Relaxed structures: Ti2CoNiSi2

In Ti2CoNiSi2, every Ni atom was replaced by Ru or Pt. Each began in the structure of Ti2CoNiSi2, and the atoms and the lattice relaxed within its symmetry.

Ti2CoNiSi2 (R3m), relaxed in PBEsol (our DFT code):
{"group": "R3m", "cell": {"a": 3.845, "c": 20.122}, "sites": [["Co", "3a", 0, 0, 0.5051], ["Ni", "3a", 0, 0, 0.9945], ["Si", "3a", 0, 0, 0.6202], ["Si", "3a", 0, 0, 0.8775], ["Ti", "3a", 0, 0, 0.1321], ["Ti", "3a", 0, 0, 0.3706]]}

Ti2CoNiSi2 (R3m), relaxed in OFR2 (VASP):
{"group": "R3m", "cell": {"a": 3.852, "c": 20.115}, "sites": [["Co", "3a", 0, 0, 0.5047], ["Ni", "3a", 0, 0, 0.9947], ["Si", "3a", 0, 0, 0.6199], ["Si", "3a", 0, 0, 0.8778], ["Ti", "3a", 0, 0, 0.1324], ["Ti", "3a", 0, 0, 0.3705]]}

Ti2CoNiSi2 (R3m), relaxed in HSE06 (our DFT code):
{"group": "R3m", "cell": {"a": 3.844, "c": 20.183}, "sites": [["Co", "3a", 0, 0, 0.4951], ["Ni", "3a", 0, 0, 0.0055], ["Si", "3a", 0, 0, 0.1215], ["Si", "3a", 0, 0, 0.3814], ["Ti", "3a", 0, 0, 0.6299], ["Ti", "3a", 0, 0, 0.8666]]}

Ti2CoRuSi2 (R3m), unstable to distortion according to a learned potential, relaxed in PBEsol (our DFT code):
{"group": "R3m", "cell": {"a": 4.156, "c": 18.256}, "sites": [["Co", "3a", 0, 0, 0.4944], ["Ru", "3a", 0, 0, 0.0065], ["Si", "3a", 0, 0, 0.1431], ["Si", "3a", 0, 0, 0.3631], ["Ti", "3a", 0, 0, 0.6275], ["Ti", "3a", 0, 0, 0.8654]]}

Ti2CoRuSi2 (R3m), unstable to distortion according to a learned potential, relaxed in OFR2 (VASP):
{"group": "R3m", "cell": {"a": 4.149, "c": 18.466}, "sites": [["Co", "3a", 0, 0, 0.5055], ["Ru", "3a", 0, 0, 0.9933], ["Si", "3a", 0, 0, 0.6363], ["Si", "3a", 0, 0, 0.8576], ["Ti", "3a", 0, 0, 0.1344], ["Ti", "3a", 0, 0, 0.3728]]}

Ti2CoRuSi2 (R3m), unstable to distortion according to a learned potential, relaxed in HSE06 (our DFT code):
{"group": "R3m", "cell": {"a": 4.16, "c": 18.303}, "sites": [["Co", "3a", 0, 0, 0.4955], ["Ru", "3a", 0, 0, 0.0076], ["Si", "3a", 0, 0, 0.1445], ["Si", "3a", 0, 0, 0.3609], ["Ti", "3a", 0, 0, 0.6268], ["Ti", "3a", 0, 0, 0.8648]]}

Ti2CoPtSi2 (R3m), unstable to distortion according to a learned potential, relaxed in PBEsol (our DFT code):
{"group": "R3m", "cell": {"a": 3.999, "c": 20.275}, "sites": [["Co", "3a", 0, 0, 0.5032], ["Pt", "3a", 0, 0, 0.9969], ["Si", "3a", 0, 0, 0.6163], ["Si", "3a", 0, 0, 0.8715], ["Ti", "3a", 0, 0, 0.1358], ["Ti", "3a", 0, 0, 0.3763]]}

Ti2CoPtSi2 (R3m), unstable to distortion according to a learned potential, relaxed in OFR2 (VASP):
{"group": "R3m", "cell": {"a": 4.003, "c": 20.304}, "sites": [["Co", "3a", 0, 0, 0.4971], ["Pt", "3a", 0, 0, 0.0027], ["Si", "3a", 0, 0, 0.1281], ["Si", "3a", 0, 0, 0.3841], ["Ti", "3a", 0, 0, 0.6237], ["Ti", "3a", 0, 0, 0.8643]]}

Ti2CoPtSi2 (R3m), unstable to distortion according to a learned potential, relaxed in HSE06 (our DFT code):
{"group": "R3m", "cell": {"a": 3.99, "c": 20.399}, "sites": [["Co", "3a", 0, 0, 0.5032], ["Pt", "3a", 0, 0, 0.9969], ["Si", "3a", 0, 0, 0.6146], ["Si", "3a", 0, 0, 0.8726], ["Ti", "3a", 0, 0, 0.1364], ["Ti", "3a", 0, 0, 0.3762]]}

Ti2CoPtSi2 (R3m), held on the lattice of Ti2CoNiSi2, relaxed in r2SCAN (our DFT code):
{"group": "R3m", "cell": {"a": 3.854, "c": 20.29}, "sites": [["Co", "3a", 0, 0, 0.5038], ["Pt", "3a", 0, 0, 0.9961], ["Si", "3a", 0, 0, 0.6137], ["Si", "3a", 0, 0, 0.8734], ["Ti", "3a", 0, 0, 0.1348], ["Ti", "3a", 0, 0, 0.3782]]}

Ti2CoPtSi2 (R3m), held on the lattice of Ti2CoNiSi2, relaxed in PBEsol (our DFT code):
{"group": "R3m", "cell": {"a": 3.845, "c": 20.121}, "sites": [["Co", "3a", 0, 0, 0.4963], ["Pt", "3a", 0, 0, 0.0038], ["Si", "3a", 0, 0, 0.1272], ["Si", "3a", 0, 0, 0.3856], ["Ti", "3a", 0, 0, 0.6214], ["Ti", "3a", 0, 0, 0.8657]]}

Ti2CoPtSi2 (R3m), held on the lattice of Ti2CoNiSi2, relaxed in OFR2 (VASP):
{"group": "R3m", "cell": {"a": 3.852, "c": 20.115}, "sites": [["Co", "3a", 0, 0, 0.5032], ["Pt", "3a", 0, 0, 0.9966], ["Si", "3a", 0, 0, 0.6142], ["Si", "3a", 0, 0, 0.873], ["Ti", "3a", 0, 0, 0.1346], ["Ti", "3a", 0, 0, 0.3783]]}

Ti2CoPtSi2 (R3m), held on the lattice of Ti2CoNiSi2, relaxed in HSE06 (our DFT code):
{"group": "R3m", "cell": {"a": 3.844, "c": 20.185}, "sites": [["Co", "3a", 0, 0, 0.4967], ["Pt", "3a", 0, 0, 0.0036], ["Si", "3a", 0, 0, 0.1265], ["Si", "3a", 0, 0, 0.3867], ["Ti", "3a", 0, 0, 0.6218], ["Ti", "3a", 0, 0, 0.8647]]}
